Relaxed structures: CsO

Biaxial strain was applied to CsO in the (100) plane. Positive strain is tensile. The atoms and the rest of the lattice relaxed, so that the only stress is the imposed one.

CsO (Immm), relaxed in vdW-DF-C09 (SIESTA):
{"group": "Immm", "cell": {"a": 4.15, "b": 6.317, "c": 7.353}, "sites": [["Cs", "4i", 0, 0, 0.2516], ["O", "4g", 0, 0.3797, 0]]}

CsO (Immm), -1% biaxial strain in the (100) plane, relaxed in PBEsol (VASP):
{"group": "Immm", "cell": {"a": 4.33, "b": 6.294, "c": 7.371}, "sites": [["Cs", "4i", 0, 0, 0.2542], ["O", "4g", 0, 0.3815, 0]]}

CsO (Immm), -1% biaxial strain in the (100) plane, relaxed in vdW-DF-C09 (SIESTA):
{"group": "Immm", "cell": {"a": 4.192, "b": 6.253, "c": 7.28}, "sites": [["Cs", "4i", 0, 0, 0.2518], ["O", "4g", 0, 0.3787, 0]]}

CsO (Immm), +1% biaxial strain in the (100) plane, relaxed in PBEsol (VASP):
{"group": "Immm", "cell": {"a": 4.254, "b": 6.421, "c": 7.52}, "sites": [["Cs", "4i", 0, 0, 0.2546], ["O", "4g", 0, 0.3836, 0]]}

CsO (Immm), +1% biaxial strain in the (100) plane, relaxed in vdW-DF-C09 (SIESTA):
{"group": "Immm", "cell": {"a": 4.109, "b": 6.38, "c": 7.427}, "sites": [["Cs", "4i", 0, 0, 0.2515], ["O", "4g", 0, 0.3807, 0]]}

CsO (Immm), +2% biaxial strain in the (100) plane, relaxed in PBEsol (VASP):
{"group": "Immm", "cell": {"a": 4.22, "b": 6.484, "c": 7.594}, "sites": [["Cs", "4i", 0, 0, 0.2552], ["O", "4g", 0, 0.3847, 0]]}

CsO (Immm), +2% biaxial strain in the (100) plane, relaxed in vdW-DF-C09 (SIESTA):
{"group": "Immm", "cell": {"a": 4.075, "b": 6.443, "c": 7.501}, "sites": [["Cs", "4i", 0, 0, 0.2517], ["O", "4g", 0, 0.3817, 0]]}

CsO (Immm), +2% biaxial strain in the (100) plane, other dimensions held, relaxed in PBEsol (VASP):
{"group": "Immm", "cell": {"a": 4.29, "b": 6.484, "c": 7.594}, "sites": [["Cs", "4i", 0, 0, 0.257], ["O", "4g", 0, 0.3846, 0]]}

CsO (Immm), +2% biaxial strain in the (100) plane, other dimensions held, relaxed in vdW-DF-C09 (SIESTA):
{"group": "Immm", "cell": {"a": 4.151, "b": 6.443, "c": 7.501}, "sites": [["Cs", "4i", 0, 0, 0.254], ["O", "4g", 0, 0.3816, 0]]}
